Computed properties of Hf4CB3 (P4/mmm)

This crystal was derived from Hf4CN3 (P4/mmm; itself made from HfN by substitution) by replacing N by B.

r2SCAN: meta-GGA DFT (our DFT code), gave the structure
PBEsol: plane-wave DFT (our DFT code), relaxed for itself

Computing times, on virtual CPUs of a shared AMD EPYC server
Method | k-points | One run
r2SCAN (our DFT code) | 12×12×4 | 55 s on 1 CPU
PBEsol (our DFT code) | 12×12×4 | 34 s on 1 CPU
LAK (VASP) | 12×12×4 | not given
mBEEF (VASP) | 12×12×4 | not given
HSE06 (our DFT code) | 10×10×3 | 34 s on 6 CPUs
HISS (our DFT code) | 10×10×3 | 40 s on 6 CPUs
One run is the wall time to compute the 8-atom cell from scratch, at fixed geometry with those k-points, plus any analysis of its bands, orbitals and charges, which differs between methods.

The formation energy's elemental references include diamond-cubic C. The resistivity is only the part that phonons cause in a perfect, ordered crystal, by the Boltzmann equation with harmonic phonons and no thermal expansion. In tests, half of 74 compounds measured 1.1 to 2 times r2SCAN's value, or 1.2 to 2.1 times PBEsol's, in part from their defects. A quarter measured more, carbides often several times as much, and a few about a third less than was computed. Spin-orbit coupling is left out, and can matter with Hf: in tests with Ta, W, Re, Ir and Pt, leaving it out put the resistivity 4 to 36% low. The mean over directions is the inverse of the mean conductivity, and is near a polycrystal's value.

The crystal is tetragonal (P4/mmm). Its primitive cell in extended XYZ format, in Å:
8
Lattice="3.3785 0 0 0 3.3785 0 0 0 9.5347" pbc="T T T"
C 0 0 0
B 0 0 4.767
B 1.689 1.689 7.159
B 1.689 1.689 2.375
Hf 0 0 2.294
Hf 1.689 1.689 4.767
Hf 0 0 7.241
Hf 1.689 1.689 0

Property | r2SCAN | PBEsol
Formation energy (eV/atom) | −0.631 | −0.573
Volume per atom (Å³) | 13.60 | 13.29
Resistivity from phonons at 300 K (mean over directions), in μΩ cm | 10.1 | 9.2
Bulk modulus (GPa) | n/a | 193

It has no band gap in r2SCAN, and the states at the Fermi level are mainly Hf d and B p. It has none in HSE06 or HISS either.

At 0 K, r2SCAN finds no imaginary vibration in a supercell of 256 atoms.